Relaxed structures: W2Mo8Cr

Films of W2Mo8Cr with (100) faces were cut to different thicknesses. Each has the bulk's composition, and bare surfaces. Indices refer to the conventional cell of the ordered crystal (C2/m). The in-plane lattice was held at the bulk's, and all atoms relaxed.

W2Mo8Cr (C2/m), relaxed in PBEsol:
{"group": "C2/m", "cell": {"a": 15.853, "b": 3.112, "c": 6.964, "beta": 105.33}, "sites": [["Cr", "2a", 0, 0, 0], ["Mo", "4i", 0.0445, 0.5, 0.7323], ["Mo", "4i", 0.0898, 0, 0.4519], ["Mo", "4i", 0.1333, 0.5, 0.1784], ["Mo", "4i", 0.1805, 0, 0.9097], ["W", "4i", 0.2272, 0.5, 0.6374]]}

W2Mo8Cr (C2/m), relaxed in r2SCAN+rVV10:
{"group": "C2/m", "cell": {"a": 15.917, "b": 3.124, "c": 6.99, "beta": 105.33}, "sites": [["Cr", "2a", 0, 0, 0], ["Mo", "4i", 0.0446, 0.5, 0.7324], ["Mo", "4i", 0.0899, 0, 0.4518], ["Mo", "4i", 0.1334, 0.5, 0.1785], ["Mo", "4i", 0.1806, 0, 0.9096], ["W", "4i", 0.2271, 0.5, 0.6371]]}

The (100) surface of W2Mo8Cr (C2/m), 7.6 Å film, relaxed in r2SCAN:
11
Lattice="3.1315 0 0 0 7.0058 0 0 0 19.9421" pbc="T T F"
W 0 5.714 6.685
Mo 1.566 0.696 7.263
Mo 0 2.768 7.937
Mo 1.566 4.887 8.552
Mo 0 0.061 9.31
Cr 1.566 2.108 9.971
Mo 0 4.155 10.632
Mo 1.566 6.336 11.39
Mo 0 1.448 12.005
Mo 1.566 3.52 12.679
W 0 5.508 13.257

The (100) surface of W2Mo8Cr (C2/m), 7.6 Å film, relaxed in PBEsol:
11
Lattice="3.1117 0 0 0 6.9638 0 0 0 19.9421" pbc="T T F"
W 0 5.666 6.708
Mo 1.556 0.694 7.278
Mo 0 2.747 7.948
Mo 1.556 4.853 8.57
Mo 0 0.06 9.312
Cr 1.556 2.096 9.971
Mo 0 4.131 10.631
Mo 1.556 6.301 11.372
Mo 0 1.444 11.994
Mo 1.556 3.497 12.664
W 0 5.489 13.234

The (100) surface of W2Mo8Cr (C2/m), 7.6 Å film, relaxed in r2SCAN+rVV10:
11
Lattice="3.1242 0 0 0 6.9899 0 0 0 19.9421" pbc="T T F"
W 0 5.694 6.689
Mo 1.562 0.696 7.264
Mo 0 2.764 7.937
Mo 1.562 4.875 8.558
Mo 0 0.062 9.31
Cr 1.562 2.103 9.971
Mo 0 4.145 10.632
Mo 1.562 6.321 11.384
Mo 0 1.443 12.005
Mo 1.562 3.511 12.678
W 0 5.503 13.253

The (100) surface of W2Mo8Cr (C2/m), 15.3 Å film, relaxed in r2SCAN:
22
Lattice="3.1315 0 0 0 7.0058 0 0 0 27.582" pbc="T T F"
W 0 5.723 6.659
Mo 1.566 0.674 7.192
Mo 0 2.736 7.966
Mo 1.566 4.89 8.525
Mo 0 0.069 9.273
Cr 1.566 2.127 9.912
Mo 0 4.197 10.636
Mo 1.566 6.339 11.325
Mo 0 1.428 12.007
Mo 1.566 3.5 12.708
W 0 5.611 13.448
W 1.566 0.714 14.134
Mo 0 2.825 14.874
Mo 1.566 4.897 15.575
Mo 0 6.992 16.257
Mo 1.566 2.128 16.946
Cr 0 4.197 17.67
Mo 1.566 6.256 18.309
Mo 0 1.435 19.057
Mo 1.566 3.589 19.616
Mo 0 5.651 20.39
W 1.566 0.602 20.923

The (100) surface of W2Mo8Cr (C2/m), 15.3 Å film, relaxed in PBEsol:
22
Lattice="3.1117 0 0 0 6.9638 0 0 0 27.582" pbc="T T F"
W 0 5.668 6.711
Mo 1.556 0.667 7.239
Mo 0 2.718 7.992
Mo 1.556 4.851 8.574
Mo 0 0.069 9.301
Cr 1.556 2.114 9.94
Mo 0 4.169 10.656
Mo 1.556 6.298 11.342
Mo 0 1.42 12.013
Mo 1.556 3.477 12.717
W 0 5.574 13.449
W 1.556 0.712 14.133
Mo 0 2.81 14.865
Mo 1.556 4.867 15.569
Mo 0 6.952 16.24
Mo 1.556 2.118 16.926
Cr 0 4.172 17.642
Mo 1.556 6.218 18.281
Mo 0 1.436 19.008
Mo 1.556 3.569 19.59
Mo 0 5.619 20.343
W 1.556 0.619 20.871

The (100) surface of W2Mo8Cr (C2/m), 15.3 Å film, relaxed in r2SCAN+rVV10:
22
Lattice="3.1242 0 0 0 6.9899 0 0 0 27.582" pbc="T T F"
W 0 5.703 6.671
Mo 1.562 0.674 7.204
Mo 0 2.734 7.972
Mo 1.562 4.879 8.54
Mo 0 0.07 9.282
Cr 1.562 2.122 9.922
Mo 0 4.186 10.643
Mo 1.562 6.324 11.331
Mo 0 1.424 12.009
Mo 1.562 3.492 12.712
W 0 5.598 13.448
W 1.562 0.713 14.134
Mo 0 2.818 14.87
Mo 1.562 4.886 15.573
Mo 0 6.976 16.251
Mo 1.562 2.125 16.939
Cr 0 4.189 17.66
Mo 1.562 6.241 18.3
Mo 0 1.431 19.042
Mo 1.562 3.577 19.61
Mo 0 5.636 20.378
W 1.562 0.607 20.911

The (100) surface of W2Mo8Cr (C2/m), 22.9 Å film, relaxed in r2SCAN:
33
Lattice="3.1315 0 0 0 7.0058 0 0 0 35.2219" pbc="T T F"
W 0 5.716 6.635
Mo 1.566 0.674 7.18
Mo 0 2.744 7.924
Mo 1.566 4.886 8.502
Mo 0 0.071 9.247
Cr 1.566 2.124 9.896
Mo 0 4.19 10.606
Mo 1.566 6.329 11.304
Mo 0 1.424 11.975
Mo 1.566 3.492 12.689
W 0 5.608 13.417
W 1.566 0.712 14.117
Mo 0 2.818 14.834
Mo 1.566 4.901 15.559
Mo 0 6.999 16.229
Mo 1.566 2.152 16.925
Cr 0 4.216 17.611
Mo 1.566 6.281 18.297
Mo 0 1.434 18.992
Mo 1.566 3.532 19.663
Mo 0 5.615 20.388
W 1.566 0.715 21.105
W 0 2.824 21.805
Mo 1.566 4.941 22.533
Mo 0 0.003 23.247
Mo 1.566 2.104 23.918
Mo 0 4.243 24.616
Cr 1.566 6.309 25.326
Mo 0 1.356 25.975
Mo 1.566 3.547 26.72
Mo 0 5.689 27.298
Mo 1.566 0.753 28.042
W 0 2.717 28.587

The (100) surface of W2Mo8Cr (C2/m), 22.9 Å film, relaxed in PBEsol:
33
Lattice="3.1117 0 0 0 6.9638 0 0 0 35.2219" pbc="T T F"
W 0 5.664 6.712
Mo 1.556 0.67 7.248
Mo 0 2.727 7.976
Mo 1.556 4.85 8.573
Mo 0 0.072 9.299
Cr 1.556 2.112 9.947
Mo 0 4.164 10.652
Mo 1.556 6.29 11.344
Mo 0 1.416 12.008
Mo 1.556 3.471 12.719
W 0 5.573 13.445
W 1.556 0.711 14.139
Mo 0 2.803 14.853
Mo 1.556 4.871 15.574
Mo 0 6.959 16.241
Mo 1.556 2.138 16.93
Cr 0 4.191 17.611
Mo 1.556 6.245 18.291
Mo 0 1.423 18.981
Mo 1.556 3.511 19.648
Mo 0 5.579 20.369
W 1.556 0.708 21.083
W 0 2.81 21.777
Mo 1.556 4.912 22.503
Mo 0 0.002 23.214
Mo 1.556 2.092 23.878
Mo 0 4.218 24.57
Cr 1.556 6.27 25.275
Mo 0 1.346 25.923
Mo 1.556 3.533 26.649
Mo 0 5.655 27.246
Mo 1.556 0.748 27.974
W 0 2.718 28.51

The (100) surface of W2Mo8Cr (C2/m), 22.9 Å film, relaxed in r2SCAN+rVV10:
33
Lattice="3.1242 0 0 0 6.9899 0 0 0 35.2219" pbc="T T F"
W 0 5.696 6.656
Mo 1.562 0.673 7.2
Mo 0 2.741 7.939
Mo 1.562 4.874 8.526
Mo 0 0.07 9.265
Cr 1.562 2.118 9.915
Mo 0 4.178 10.622
Mo 1.562 6.313 11.319
Mo 0 1.42 11.987
Mo 1.562 3.484 12.701
W 0 5.595 13.426
W 1.562 0.711 14.125
Mo 0 2.812 14.841
Mo 1.562 4.889 15.564
Mo 0 6.983 16.233
Mo 1.562 2.147 16.927
Cr 0 4.207 17.611
Mo 1.562 6.266 18.295
Mo 0 1.43 18.989
Mo 1.562 3.524 19.658
Mo 0 5.602 20.381
W 1.562 0.713 21.097
W 0 2.819 21.796
Mo 1.562 4.93 22.521
Mo 0 0.004 23.235
Mo 1.562 2.1 23.903
Mo 0 4.236 24.6
Cr 1.562 6.296 25.307
Mo 0 1.353 25.957
Mo 1.562 3.54 26.696
Mo 0 5.673 27.283
Mo 1.562 0.751 28.022
W 0 2.718 28.566
